Relaxed structures: Sc6IrO12

In Sc6IrO12, a fraction x of the Sc atoms was replaced by Lu. Every composition used one cell of 19 atoms with 6 of these sites, and the atoms and the lattice relaxed.

Sc6IrO12 (R-3), spin-polarized, relaxed in HSE06:
{"group": "R-3", "cell": {"a": 9.225, "c": 8.709}, "sites": [["Ir", "3a", 0, 0, 0], ["O", "18f", 0.0247, 0.8067, 0.3956], ["O", "18f", 0.0252, 0.8394, 0.8818], ["Sc", "18f", 0.0336, 0.7845, 0.6399]]}

Sc6IrO12 (R-3), spin-polarized, relaxed in PBEsol:
{"group": "R-3", "cell": {"a": 9.199, "c": 8.678}, "sites": [["Ir", "3a", 0, 0, 0], ["O", "18f", 0.0256, 0.808, 0.3952], ["O", "18f", 0.0273, 0.8384, 0.8811], ["Sc", "18f", 0.0343, 0.784, 0.6396]]}

Sc6IrO12 (R-3), spin-polarized, relaxed in r2SCAN+D3(BJ):
{"group": "R-3", "cell": {"a": 9.207, "c": 8.696}, "sites": [["Ir", "3a", 0, 0, 0], ["O", "18f", 0.0255, 0.8078, 0.3952], ["O", "18f", 0.0286, 0.8397, 0.8816], ["Sc", "18f", 0.0347, 0.7844, 0.64]]}

Sc6IrO12 (R-3), spin-polarized, relaxed in HISS:
{"group": "R-3", "cell": {"a": 9.202, "c": 8.682}, "sites": [["Ir", "3a", 0, 0, 0], ["O", "18f", 0.0249, 0.8064, 0.3958], ["O", "18f", 0.026, 0.8408, 0.8825], ["Sc", "18f", 0.034, 0.7849, 0.6406]]}

LuSc5IrO12 (P1), spin-polarized, relaxed in PBEsol:
19
Lattice="4.5755 2.6672 2.874 -4.6252 2.6906 2.9313 -0.0045 -5.4011 2.9423" pbc="T T T"
Lu -1.414 1.755 3.104
Sc -0.845 -2.013 3.164
Sc 2.106 0.231 3.17
O 1.118 -1.6 3.462
O -1.915 -0.279 3.488
O 0.789 1.76 3.46
O -1.071 -4.078 3.881
O 3.918 1.192 3.938
O -3.08 2.947 4.021
O 2.99 -2.958 4.744
O -3.979 -1.234 4.816
O 0.995 4.044 4.828
O -0.744 -1.724 5.291
O 1.838 0.16 5.27
O -1.163 1.535 5.319
Sc 1.335 -1.784 5.613
Sc -2.159 -0.288 5.602
Sc 0.804 1.944 5.569
Ir 4.56 -2.733 5.806

LuSc5IrO12 (P1), spin-polarized, relaxed in r2SCAN:
19
Lattice="4.5957 2.6795 2.8894 -4.6432 2.7002 2.9458 -0.0058 -5.4216 2.9561" pbc="T T T"
Lu -1.416 1.757 3.117
Sc -0.846 -2.018 3.176
Sc 2.113 0.234 3.182
O 1.12 -1.608 3.477
O -1.927 -0.278 3.505
O 0.797 1.77 3.479
O -1.069 -4.1 3.901
O 3.94 1.202 3.952
O -3.097 2.957 4.034
O 3.01 -2.966 4.774
O -4 -1.243 4.845
O 0.997 4.069 4.854
O -0.752 -1.732 5.317
O 1.85 0.159 5.295
O -1.165 1.544 5.345
Sc 1.335 -1.785 5.645
Sc -2.164 -0.289 5.634
Sc 0.807 1.95 5.601
Ir 4.578 -2.741 5.835

LuSc5IrO12 (P1), spin-polarized, relaxed in r2SCAN+D3(BJ):
19
Lattice="4.5847 2.6712 2.8825 -4.6293 2.6898 2.9362 -0.0061 -5.4015 2.9466" pbc="T T T"
Lu -1.411 1.751 3.109
Sc -0.841 -2.016 3.165
Sc 2.111 0.238 3.172
O 1.119 -1.598 3.466
O -1.92 -0.279 3.494
O 0.794 1.764 3.469
O -1.074 -4.089 3.89
O 3.941 1.191 3.942
O -3.084 2.957 4.019
O 3 -2.964 4.762
O -3.999 -1.229 4.829
O 1.001 4.057 4.838
O -0.745 -1.725 5.301
O 1.846 0.162 5.281
O -1.161 1.535 5.33
Sc 1.335 -1.777 5.628
Sc -2.161 -0.293 5.617
Sc 0.804 1.949 5.586
Ir 4.567 -2.73 5.818

Lu4Sc2IrO12 (P1), spin-polarized, relaxed in PBEsol:
19
Lattice="4.7658 2.733 3.0111 -4.7054 2.696 2.949 -0.0018 -5.4375 2.9878" pbc="T T T"
Lu -0.807 -2.126 3.179
Lu 2.222 0.32 3.215
Lu -1.364 1.749 3.187
O 1.234 -1.625 3.598
O -1.932 -0.272 3.587
O 0.812 1.882 3.551
O -1.031 -4.212 4.042
O 4.209 1.14 3.987
O -3.106 2.938 4
O 3.146 -2.948 4.945
O 1.126 4.216 4.887
O -4.122 -1.16 4.965
O -0.728 -1.732 5.413
O 1.941 0.189 5.414
O -1.142 1.476 5.39
Sc 1.34 -1.733 5.705
Sc -2.13 -0.291 5.713
Lu 0.861 2.109 5.776
Ir 0.057 -0.004 8.922

Lu4Sc2IrO12 (P1), spin-polarized, relaxed in r2SCAN+D3(BJ):
19
Lattice="4.7685 2.7336 3.0147 -4.7131 2.702 2.9558 0.0003 -5.4424 2.9915" pbc="T T T"
Lu -0.807 -2.122 3.184
Lu 2.223 0.323 3.216
Lu -1.37 1.75 3.19
O 1.235 -1.63 3.603
O -1.937 -0.269 3.592
O 0.812 1.882 3.554
O -1.035 -4.222 4.042
O 4.219 1.146 3.995
O -3.115 2.956 4.004
O 1.124 4.227 4.901
O 3.156 -2.963 4.954
O -4.136 -1.165 4.971
O -0.731 -1.732 5.425
O 1.944 0.188 5.421
O -1.146 1.483 5.4
Sc 1.343 -1.732 5.718
Sc -2.134 -0.292 5.728
Lu 0.858 2.106 5.785
Ir 0.054 -0.002 8.935

Lu4Sc2IrO12 (P1), spin-polarized, relaxed in HISS:
19
Lattice="4.7816 2.7414 3.0216 -4.7161 2.6998 2.9557 -0.0032 -5.4522 2.9987" pbc="T T T"
Lu -0.806 -2.127 3.18
Lu 2.22 0.319 3.219
Lu -1.363 1.746 3.188
O 1.244 -1.651 3.621
O -1.949 -0.271 3.607
O 0.829 1.902 3.562
O -1.007 -4.249 4.045
O 4.231 1.171 3.986
O -3.144 2.926 3.999
O 1.107 4.253 4.912
O 3.199 -2.943 4.975
O -4.142 -1.2 4.993
O -0.74 -1.74 5.43
O 1.958 0.18 5.425
O -1.145 1.487 5.4
Sc 1.328 -1.727 5.732
Sc -2.121 -0.285 5.734
Lu 0.863 2.104 5.802
Ir 0.061 -0.006 8.948

Lu5ScIrO12 (P1), spin-polarized, relaxed in PBEsol:
19
Lattice="4.7629 2.7656 2.9903 -4.7114 2.6945 2.9736 -0.0357 -5.5266 3.0428" pbc="T T T"
Lu -0.822 -2.15 3.221
Lu 2.192 0.294 3.238
Lu -1.409 1.755 3.189
O 1.225 -1.655 3.588
O -1.939 -0.282 3.619
O 0.76 1.831 3.583
O -1.14 -4.287 4.042
O 4.181 1.176 3.981
O -3.156 2.934 4.068
O 3.155 -3.043 4.93
O -4.144 -1.258 5.032
O 1.156 4.225 4.961
O -0.804 -1.824 5.441
O 1.937 0.23 5.429
O -1.168 1.473 5.415
Sc -2.129 -0.306 5.724
Lu 1.41 -1.81 5.801
Lu 0.834 2.096 5.812
Ir 0.017 -0.064 8.993

Lu5ScIrO12 (P1), spin-polarized, relaxed in r2SCAN:
19
Lattice="4.7826 2.7769 3.0044 -4.7307 2.7051 2.9877 -0.0361 -5.5471 3.0556" pbc="T T T"
Lu -0.825 -2.152 3.234
Lu -1.41 1.759 3.202
Lu 2.2 0.297 3.25
O 1.228 -1.664 3.604
O -1.953 -0.278 3.635
O 0.767 1.839 3.598
O 4.201 1.188 3.999
O -1.136 -4.308 4.06
O -3.175 2.943 4.082
O 3.173 -3.054 4.961
O 1.152 4.247 4.985
O -4.166 -1.272 5.055
O -1.171 1.484 5.442
O -0.813 -1.829 5.466
O 1.951 0.229 5.451
Lu 1.411 -1.811 5.829
Sc -2.134 -0.303 5.753
Lu 0.838 2.099 5.839
Ir 0.018 -0.063 9.034

Lu5ScIrO12 (P1), spin-polarized, relaxed in r2SCAN+D3(BJ):
19
Lattice="4.7691 2.7661 2.9963 -4.7206 2.7001 2.9799 -0.0329 -5.5278 3.0445" pbc="T T T"
Lu -0.822 -2.144 3.224
Lu 2.198 0.3 3.238
Lu -1.409 1.755 3.194
O 1.226 -1.656 3.591
O -1.947 -0.277 3.624
O 0.761 1.831 3.587
O -1.136 -4.293 4.046
O 4.196 1.181 3.992
O -3.164 2.95 4.067
O 3.163 -3.055 4.946
O -4.159 -1.259 5.036
O 1.151 4.236 4.97
O 1.945 0.23 5.435
O -1.17 1.479 5.428
O -0.806 -1.82 5.451
Sc -2.134 -0.306 5.739
Lu 1.41 -1.805 5.81
Lu 0.834 2.094 5.822
Ir 0.018 -0.059 9.007

Lu6IrO12 (R-3), spin-polarized, relaxed in PBEsol:
{"group": "R-3", "cell": {"a": 9.552, "c": 9.066}, "sites": [["Ir", "3a", 0, 0, 0], ["Lu", "18f", 0.0412, 0.7865, 0.643], ["O", "18f", 0.0317, 0.8101, 0.399], ["O", "18f", 0.0387, 0.8496, 0.887]]}

Lu6IrO12 (R-3), spin-polarized, relaxed in r2SCAN:
{"group": "R-3", "cell": {"a": 9.59, "c": 9.106}, "sites": [["Ir", "3a", 0, 0, 0], ["Lu", "18f", 0.0408, 0.7868, 0.6432], ["O", "18f", 0.0311, 0.8095, 0.3989], ["O", "18f", 0.0381, 0.8503, 0.8872]]}

Lu6IrO12 (R-3), spin-polarized, relaxed in r2SCAN+D3(BJ):
{"group": "R-3", "cell": {"a": 9.563, "c": 9.079}, "sites": [["Ir", "3a", 0, 0, 0], ["Lu", "18f", 0.0411, 0.7867, 0.6432], ["O", "18f", 0.0314, 0.8098, 0.3988], ["O", "18f", 0.0391, 0.8506, 0.8871]]}

Lu6IrO12 (R-3), spin-polarized, relaxed in HISS:
{"group": "R-3", "cell": {"a": 9.583, "c": 9.111}, "sites": [["Ir", "3a", 0, 0, 0], ["Lu", "18f", 0.0407, 0.7873, 0.6435], ["O", "18f", 0.031, 0.8083, 0.3997], ["O", "18f", 0.0374, 0.8531, 0.8883]]}
